Relaxed structures: ScPb2TaO6

In ScPb2TaO6, every Sc atom was replaced by Y or La. Each began in the structure of ScPb2TaO6, and the atoms and the lattice relaxed within its symmetry.

ScPb2TaO6 (P4/mmm), unstable to distortion according to a learned potential, relaxed in PBE (VASP):
{"group": "P4/mmm", "cell": {"a": 4.084, "c": 8.264}, "sites": [["O", "2e", 0, 0.5, 0.5], ["O", "2f", 0, 0.5, 0], ["O", "2h", 0.5, 0.5, 0.239], ["Pb", "2g", 0, 0, 0.2802], ["Sc", "1d", 0.5, 0.5, 0.5], ["Ta", "1c", 0.5, 0.5, 0]]}

YPb2TaO6 (P4/mmm), held on the lattice of ScPb2TaO6, relaxed in PBE (VASP):
{"group": "P4/mmm", "cell": {"a": 4.084, "c": 8.264}, "sites": [["O", "2e", 0, 0.5, 0.5], ["O", "2f", 0, 0.5, 0], ["O", "2h", 0.5, 0.5, 0.2332], ["Pb", "2g", 0, 0, 0.2748], ["Ta", "1c", 0.5, 0.5, 0], ["Y", "1d", 0.5, 0.5, 0.5]]}
